Relaxed structures: PdSb

Biaxial strain was applied to PdSb in the (10-10) plane. Positive strain is tensile. The atoms and the rest of the lattice relaxed, so that the only stress is the imposed one.

PdSb (P63/mmc), relaxed in revTPSS (VASP):
{"group": "P6_3/mmc", "cell": {"a": 4.081, "c": 5.576}, "sites": [["Pd", "2a", 0, 0, 0], ["Sb", "2c", "1/3", "2/3", 0.25]]}

PdSb (P63/mmc), +1.5% biaxial strain in the (10-10) plane, relaxed in PBE (VASP):
{"group": "Cmcm", "cell": {"a": 4.199, "b": 7.03, "c": 5.776}, "sites": [["Pd", "4a", 0, 0, 0], ["Sb", "4c", 0, 0.338, 0.75]]}

PdSb (P63/mmc), +1.5% biaxial strain in the (10-10) plane, relaxed in revTPSS (VASP):
{"group": "Cmcm", "cell": {"a": 4.142, "b": 6.928, "c": 5.659}, "sites": [["Pd", "4a", 0, 0, 0], ["Sb", "4c", 0, 0.3383, 0.75]]}

PdSb (P63/mmc), +3% biaxial strain in the (10-10) plane, relaxed in PBE (VASP):
{"group": "Cmcm", "cell": {"a": 4.261, "b": 6.9, "c": 5.862}, "sites": [["Pd", "4a", 0, 0, 0], ["Sb", "4c", 0, 0.3424, 0.75]]}

PdSb (P63/mmc), +3% biaxial strain in the (10-10) plane, relaxed in revTPSS (VASP):
{"group": "Cmcm", "cell": {"a": 4.203, "b": 6.788, "c": 5.742}, "sites": [["Pd", "4a", 0, 0, 0], ["Sb", "4c", 0, 0.3432, 0.75]]}

PdSb (P63/mmc), +4.5% biaxial strain in the (10-10) plane, relaxed in PBE (VASP):
{"group": "Cmcm", "cell": {"a": 4.323, "b": 6.778, "c": 5.947}, "sites": [["Pd", "4a", 0, 0, 0], ["Sb", "4c", 0, 0.3463, 0.75]]}

PdSb (P63/mmc), +4.5% biaxial strain in the (10-10) plane, relaxed in revTPSS (VASP):
{"group": "Cmcm", "cell": {"a": 4.264, "b": 6.656, "c": 5.826}, "sites": [["Pd", "4a", 0, 0, 0], ["Sb", "4c", 0, 0.348, 0.75]]}

PdSb (P63/mmc), +4.5% biaxial strain in the (10-10) plane, other dimensions held, relaxed in PBE (VASP):
{"group": "Cmcm", "cell": {"a": 4.323, "b": 7.166, "c": 5.947}, "sites": [["Pd", "4a", 0, 0, 0], ["Sb", "4c", 0, 0.3386, 0.75]]}

PdSb (P63/mmc), +4.5% biaxial strain in the (10-10) plane, other dimensions held, relaxed in revTPSS (VASP):
{"group": "Cmcm", "cell": {"a": 4.264, "b": 7.068, "c": 5.826}, "sites": [["Pd", "4a", 0, 0, 0], ["Sb", "4c", 0, 0.339, 0.75]]}
